Relaxed structures: In5GaP6

One point defect at a time was put into In5GaP6: Ga-on-In antisite (site 3 of 5); Ga interstitial. The perfect cell has 36 atoms. Its lattice was held, and the atoms relaxed.

A neutral Ga-on-In antisite (site 3 of 5) in In5GaP6 (P3m1), 36-atom cell, relaxed in PBE (Quantum ESPRESSO):
{"group": "P31m", "cell": {"a": 7.204, "c": 20.39}, "sites": [["Ga", "1a", 0, 0, 0.5067], ["Ga", "3c", 0, 0.6703, 0.6636], ["In", "1a", 0, 0, 0.9969], ["In", "2b", "1/3", "2/3", 0.5058], ["In", "2b", "1/3", "2/3", 0.997], ["In", "3c", 0, 0.3296, 0.3385], ["In", "3c", 0, 0.334, 0.826], ["In", "3c", 0, 0.6661, 0.1677], ["P", "1a", 0, 0, 0.3877], ["P", "1a", 0, 0, 0.87], ["P", "2b", "1/3", "2/3", 0.38], ["P", "2b", "1/3", "2/3", 0.8705], ["P", "3c", 0, 0.332, 0.212], ["P", "3c", 0, 0.3353, 0.6989], ["P", "3c", 0, 0.6665, 0.0412], ["P", "3c", 0, 0.6827, 0.5462]]}

A neutral Ga interstitial in In5GaP6 (P3m1), 36-atom cell, spin-polarized, relaxed in PBE (Quantum ESPRESSO):
{"group": "P31m", "cell": {"a": 7.204, "c": 20.39}, "sites": [["Ga", "1a", 0, 0, 0.74], ["Ga", "3c", 0, 0.6602, 0.6627], ["In", "1a", 0, 0, 0.5044], ["In", "1a", 0, 0, 0.9988], ["In", "2b", "1/3", "2/3", 0.0012], ["In", "2b", "1/3", "2/3", 0.5042], ["In", "3c", 0, 0.3333, 0.3362], ["In", "3c", 0, 0.3462, 0.8288], ["In", "3c", 0, 0.6671, 0.1682], ["P", "1a", 0, 0, 0.379], ["P", "1a", 0, 0, 0.8702], ["P", "2b", "1/3", "2/3", 0.3787], ["P", "2b", "1/3", "2/3", 0.8748], ["P", "3c", 0, 0.3335, 0.2106], ["P", "3c", 0, 0.3411, 0.6994], ["P", "3c", 0, 0.6665, 0.5466], ["P", "3c", 0, 0.6675, 0.0423]]}
